Relaxed structures: Zn2SiO4

In Zn2SiO4, every Zn atom was replaced by Mg or Cd. Each began in the structure of Zn2SiO4, and the atoms and the lattice relaxed within its symmetry.

Zn2SiO4 (P-3m1), relaxed in PBEsol (our DFT code):
{"group": "P-3m1", "cell": {"a": 5.951, "c": 4.845}, "sites": [["O", "2d", "1/3", "2/3", 0.2644], ["O", "6i", 0.1866, 0.3733, 0.7829], ["Si", "2d", "1/3", "2/3", 0.9278], ["Zn", "1a", 0, 0, 0], ["Zn", "3f", 0, 0.5, 0.5]]}

Zn2SiO4 (P-3m1), relaxed in LDA (VASP):
{"group": "P-3m1", "cell": {"a": 5.879, "c": 4.815}, "sites": [["O", "2d", "1/3", "2/3", 0.2668], ["O", "6i", 0.1856, 0.3712, 0.7833], ["Si", "2d", "1/3", "2/3", 0.9295], ["Zn", "1a", 0, 0, 0], ["Zn", "3f", 0, 0.5, 0.5]]}

Zn2SiO4 (P-3m1), relaxed in SOGGA (VASP):
{"group": "P-3m1", "cell": {"a": 5.943, "c": 4.85}, "sites": [["O", "2d", "1/3", "2/3", 0.2644], ["O", "6i", 0.1861, 0.3723, 0.7831], ["Si", "2d", "1/3", "2/3", 0.9277], ["Zn", "1a", 0, 0, 0], ["Zn", "3f", 0, 0.5, 0.5]]}

Cd2SiO4 (P-3m1), relaxed in r2SCAN (our DFT code):
{"group": "P-3m1", "cell": {"a": 6.419, "c": 5.177}, "sites": [["Cd", "1a", 0, 0, 0], ["Cd", "3f", 0, 0.5, 0.5], ["O", "2d", "1/3", "2/3", 0.2434], ["O", "6i", 0.1963, 0.3927, 0.8006], ["Si", "2d", "1/3", "2/3", 0.93]]}

Cd2SiO4 (P-3m1), relaxed in PBEsol (our DFT code):
{"group": "P-3m1", "cell": {"a": 6.403, "c": 5.171}, "sites": [["Cd", "1a", 0, 0, 0], ["Cd", "3f", 0, 0.5, 0.5], ["O", "2d", "1/3", "2/3", 0.2454], ["O", "6i", 0.1952, 0.3904, 0.7999], ["Si", "2d", "1/3", "2/3", 0.9299]]}

Cd2SiO4 (P-3m1), relaxed in LDA (VASP):
{"group": "P-3m1", "cell": {"a": 6.328, "c": 5.154}, "sites": [["Cd", "1a", 0, 0, 0], ["Cd", "3f", 0, 0.5, 0.5], ["O", "2d", "1/3", "2/3", 0.2466], ["O", "6i", 0.1942, 0.3884, 0.8008], ["Si", "2d", "1/3", "2/3", 0.9314]]}

Cd2SiO4 (P-3m1), relaxed in SOGGA (VASP):
{"group": "P-3m1", "cell": {"a": 6.401, "c": 5.183}, "sites": [["Cd", "1a", 0, 0, 0], ["Cd", "3f", 0, 0.5, 0.5], ["O", "2d", "1/3", "2/3", 0.245], ["O", "6i", 0.1948, 0.3897, 0.8003], ["Si", "2d", "1/3", "2/3", 0.9297]]}

Cd2SiO4 (P-3m1), held on the lattice of Zn2SiO4, relaxed in r2SCAN (our DFT code):
{"group": "P-3m1", "cell": {"a": 5.956, "c": 4.842}, "sites": [["Cd", "1a", 0, 0, 0], ["Cd", "3f", 0, 0.5, 0.5], ["O", "2d", "1/3", "2/3", 0.2494], ["O", "6i", 0.1883, 0.3767, 0.8015], ["Si", "2d", "1/3", "2/3", 0.9289]]}

Cd2SiO4 (P-3m1), held on the lattice of Zn2SiO4, relaxed in PBEsol (our DFT code):
{"group": "P-3m1", "cell": {"a": 5.951, "c": 4.845}, "sites": [["Cd", "1a", 0, 0, 0], ["Cd", "3f", 0, 0.5, 0.5], ["O", "2d", "1/3", "2/3", 0.2504], ["O", "6i", 0.1872, 0.3745, 0.8006], ["Si", "2d", "1/3", "2/3", 0.928]]}

Cd2SiO4 (P-3m1), held on the lattice of Zn2SiO4, relaxed in LDA (VASP):
{"group": "P-3m1", "cell": {"a": 5.879, "c": 4.815}, "sites": [["Cd", "1a", 0, 0, 0], ["Cd", "3f", 0, 0.5, 0.5], ["O", "2d", "1/3", "2/3", 0.2498], ["O", "6i", 0.1864, 0.3727, 0.8006], ["Si", "2d", "1/3", "2/3", 0.9281]]}

Cd2SiO4 (P-3m1), held on the lattice of Zn2SiO4, relaxed in SOGGA (VASP):
{"group": "P-3m1", "cell": {"a": 5.944, "c": 4.85}, "sites": [["Cd", "1a", 0, 0, 0], ["Cd", "3f", 0, 0.5, 0.5], ["O", "2d", "1/3", "2/3", 0.2494], ["O", "6i", 0.1868, 0.3736, 0.8008], ["Si", "2d", "1/3", "2/3", 0.9274]]}
